Crystal record: Ca8Pd5AuZn2 (Fmm2)

Ca8Pd5AuZn2 was modelled from Ca4Au3Zn (Pmm2) by replacing 83.3% of the Au by Pd in an ordered pattern.

How was it computed?
We optimised the atoms and lattice with plane-wave r2SCAN in our DFT code, keeping the symmetry. We then ran the hybrid HSE06 (our DFT code) on the result. For comparison we relaxed it with PBEsol (our DFT code).

Computing times, on virtual CPUs of a shared AMD EPYC server
Method | k-points | One run
r2SCAN (our DFT code) | 5×5×5 | 2.5 min on 2 CPUs
r2SCAN (VASP) | 5×5×5 | not given
PBEsol (our DFT code) | 5×5×5 | 2.7 min on 1 CPU
r2SCAN+rVV10 (our DFT code) | 5×5×5 | 96 s on 2 CPUs
HSE06 (our DFT code) | 5×5×5 | 1.9 min on 12 CPUs
One run is the wall time to compute the 16-atom cell from scratch, at fixed geometry with those k-points, plus any analysis of its bands, orbitals and charges, which differs between methods.

HSE06 tends to make a metal's bands too wide and its moments too large, so a GGA is often nearer to measurement. The density of states is a broadened average over interpolated bands, and can be 20% or more from the value at the Fermi level itself.

Where are the atoms?
data_Ca8Pd5AuZn2
_symmetry_space_group_name_H-M 'Fmm2'
_symmetry_Int_Tables_number 42
_cell_length_a 8.141
_cell_length_b 8.772
_cell_length_c 21.797
_cell_angle_alpha 90
_cell_angle_beta 90
_cell_angle_gamma 90
loop_
_atom_site_label
_atom_site_fract_x
_atom_site_fract_y
_atom_site_fract_z
Ca1 0 0.2514 0.251
Ca2 0 0 0.604
Ca3 0 0 0.1061
Ca4 0.25 0.25 0.4979
Ca5 0.2472 0 0.3614
Zn1 0.2491 0 0.2094
Pd1 0 0.2492 0.3899
Pd2 0 0 0.4674
Au1 0 0 0.968
Pd3 0.25 0.25 0.1484

What does the calculation predict?
Method | Formation energy (eV/atom) | Volume per atom (Å³) | Density of states within 0.4 eV of E_F (states/eV per atom)
r2SCAN | −0.631 | 24.32 | 0.42
HSE06 | n/a | n/a | 0.37
PBEsol | −0.577 | 23.57 | 0.45

It has no band gap in r2SCAN. It has none in HSE06 either.

What is known of its stability?
At 0 K, the machine-learned potential MACE-MPA-0 finds no imaginary vibration in a supercell of 64 atoms. Its r2SCAN energy of mixing from Ca4Au3Zn and Ca4Pd3Zn in the Pmm2 structure is −11 meV/atom.